Crystal record: TaMo2B6 (R-3m)

This crystal was built from TaB2 (P6/mmm) by replacing 66.7% of the Ta by Mo in an ordered pattern.

How was it computed?
Structure relaxed by PBEsol in the program Quantum ESPRESSO. Relaxed separately: the machine-learned potential PET-OMAD-S and rSCAN (VASP).

Computing times, on virtual CPUs of a shared server
Method | k-points | One run
PBEsol (Quantum ESPRESSO) | 8×8×8 | 3 min on 2 CPUs
rSCAN (VASP) | 8×8×8 | not given
PET-OMAD-S | n/a | under 1 s on 1 CPU
One run is the wall time to compute the 9-atom cell from scratch, at fixed geometry with those k-points, plus any analysis of its bands, orbitals and charges, which differs between methods.

The thermal expansion is from quasi-harmonic theory to first order, for the perfect crystal. Against 85 measured crystals, PBEsol's mean coefficient was typically 8% off in insulators and 12% in metals, mostly too low, and one time in ten a quarter off or more. The phonons were computed in supercells, with k-meshes of their own and a smearing of 0.3 eV. The learned potential's expansion is only a rough guide: typically 10% off PBEsol's, and at times a third or more. A metal's electrons add a small part, which the learned potential leaves out. The heat capacity is that of harmonic phonons and any free electrons at the static lattice, with the work of expansion. Against 97 measured crystals, PBEsol's heat capacity was typically 1.5% off, and one time in ten 5% or more.

Where are the atoms?
Trigonal, R-3m (No. 166, hexagonal axes), with a = 5.287 Å, c = 9.793 Å
B 18g (0, 0.3288, 1/2)
Mo 6c (0, 0, 0.320)
Ta 3a (0, 0, 0)

What does the calculation predict?
Formation energy (eV/atom): PBEsol gives −0.478, PET-OMAD-S gives −0.464, rSCAN gives −0.435
Volume per atom (Å³): PBEsol gives 8.78, PET-OMAD-S gives 8.77, rSCAN gives 8.90
Mean linear thermal expansion coefficient at 300 K (10⁻⁶/K): PBEsol gives 6.21, PET-OMAD-S gives 9.34
Heat capacity at constant pressure at 300 K (J/(K·mol of atoms)): PBEsol gives 16.9, PET-OMAD-S gives 17.3

It has no band gap in PBEsol, and the states at the Fermi level are mainly Mo d.

What is known of its stability?
At 0 K, PBEsol finds no imaginary vibration at the zone centre.